Relaxed structures: CoNi3Ge4

Biaxial strain was applied to CoNi3Ge4 in the (001) plane. Positive strain is tensile. Indices refer to the conventional cell of the ordered crystal (Pm). The atoms and the rest of the lattice relaxed, so that the only stress is the imposed one.

CoNi3Ge4 (Pm), -1.2% biaxial strain in the (001) plane, relaxed in PBEsol (VASP):
{"group": "Pm", "cell": {"a": 5.252, "b": 3.33, "c": 5.887, "beta": 90.08}, "sites": [["Co", "1b", 0.9947, 0.5, 0.1923], ["Ge", "1a", 0.1862, 0, 0.4157], ["Ge", "1a", 0.6964, 0, 0.0852], ["Ge", "1b", 0.3081, 0.5, 0.9209], ["Ge", "1b", 0.8123, 0.5, 0.5776], ["Ni", "1a", 0.0051, 0, 0.8077], ["Ni", "1a", 0.5045, 0, 0.6924], ["Ni", "1b", 0.4927, 0.5, 0.3082]]}

CoNi3Ge4 (Pm), -2.4% biaxial strain in the (001) plane, relaxed in PBEsol (VASP):
{"group": "Pm", "cell": {"a": 5.188, "b": 3.289, "c": 5.969, "beta": 90.1}, "sites": [["Co", "1b", 0.9953, 0.5, 0.1942], ["Ge", "1a", 0.187, 0, 0.4182], ["Ge", "1a", 0.6967, 0, 0.0824], ["Ge", "1b", 0.3078, 0.5, 0.9235], ["Ge", "1b", 0.8114, 0.5, 0.5753], ["Ni", "1a", 0.0044, 0, 0.806], ["Ni", "1a", 0.504, 0, 0.6942], ["Ni", "1b", 0.4935, 0.5, 0.3063]]}

CoNi3Ge4 (Pm), -3.6% biaxial strain in the (001) plane, relaxed in PBEsol (VASP):
{"group": "Pm", "cell": {"a": 5.125, "b": 3.249, "c": 6.062, "beta": 90.12}, "sites": [["Co", "1b", 0.9961, 0.5, 0.1965], ["Ge", "1a", 0.1882, 0, 0.4208], ["Ge", "1a", 0.6977, 0, 0.0795], ["Ge", "1b", 0.3069, 0.5, 0.9263], ["Ge", "1b", 0.8099, 0.5, 0.5728], ["Ni", "1a", 0.0035, 0, 0.8038], ["Ni", "1a", 0.5032, 0, 0.6965], ["Ni", "1b", 0.4944, 0.5, 0.3038]]}

CoNi3Ge4 (Pm), -3.6% biaxial strain in the (001) plane, other dimensions held, relaxed in PBEsol (VASP):
{"group": "Pm", "cell": {"a": 5.125, "b": 3.249, "c": 5.803, "beta": 90.07}, "sites": [["Co", "1b", 0.9931, 0.5, 0.1907], ["Ge", "1a", 0.1839, 0, 0.4168], ["Ge", "1a", 0.6927, 0, 0.0838], ["Ge", "1b", 0.3112, 0.5, 0.9217], ["Ge", "1b", 0.8148, 0.5, 0.5771], ["Ni", "1a", 0.0067, 0, 0.8092], ["Ni", "1a", 0.5063, 0, 0.6906], ["Ni", "1b", 0.4913, 0.5, 0.3101]]}
